Relaxed structures: BaRuO3

Biaxial strain was applied to BaRuO3 in the (0001) plane. Positive strain is tensile. Indices refer to the conventional cell of the ordered crystal (P63/mmc). The atoms and the rest of the lattice relaxed, so that the only stress is the imposed one.

BaRuO3 (P63/mmc), relaxed in PBEsol:
{"group": "P6_3/mmc", "cell": {"a": 5.675, "c": 9.439}, "sites": [["Ba", "2a", 0, 0, 0], ["Ba", "2c", "1/3", "2/3", 0.25], ["O", "6g", 0, 0.5, 0], ["O", "6h", 0.1765, 0.353, 0.75], ["Ru", "4f", "1/3", "2/3", 0.6171]]}

BaRuO3 (P63/mmc), +1% biaxial strain in the (0001) plane, relaxed in PBEsol:
{"group": "P6_3/mmc", "cell": {"a": 5.732, "c": 9.381}, "sites": [["Ba", "2a", 0, 0, 0], ["Ba", "2c", "1/3", "2/3", 0.25], ["O", "6g", 0, 0.5, 0], ["O", "6h", 0.1777, 0.3553, 0.75], ["Ru", "4f", "1/3", "2/3", 0.6164]]}

BaRuO3 (P63/mmc), +2% biaxial strain in the (0001) plane, relaxed in PBEsol:
{"group": "P6_3/mmc", "cell": {"a": 5.789, "c": 9.326}, "sites": [["Ba", "2a", 0, 0, 0], ["Ba", "2c", "1/3", "2/3", 0.25], ["O", "6g", 0, 0.5, 0], ["O", "6h", 0.1789, 0.3577, 0.75], ["Ru", "4f", "1/3", "2/3", 0.6157]]}

BaRuO3 (P63/mmc), +3% biaxial strain in the (0001) plane, relaxed in PBEsol:
{"group": "P6_3/mmc", "cell": {"a": 5.845, "c": 9.272}, "sites": [["Ba", "2a", 0, 0, 0], ["Ba", "2c", "1/3", "2/3", 0.25], ["O", "6g", 0, 0.5, 0], ["O", "6h", 0.1801, 0.3601, 0.75], ["Ru", "4f", "1/3", "2/3", 0.615]]}

BaRuO3 (P63/mmc), +3% biaxial strain in the (0001) plane, other dimensions held, relaxed in PBEsol:
{"group": "P6_3/mmc", "cell": {"a": 5.845, "c": 9.439}, "sites": [["Ba", "2a", 0, 0, 0], ["Ba", "2c", "1/3", "2/3", 0.25], ["O", "6g", 0, 0.5, 0], ["O", "6h", 0.1812, 0.3625, 0.75], ["Ru", "4f", "1/3", "2/3", 0.6156]]}
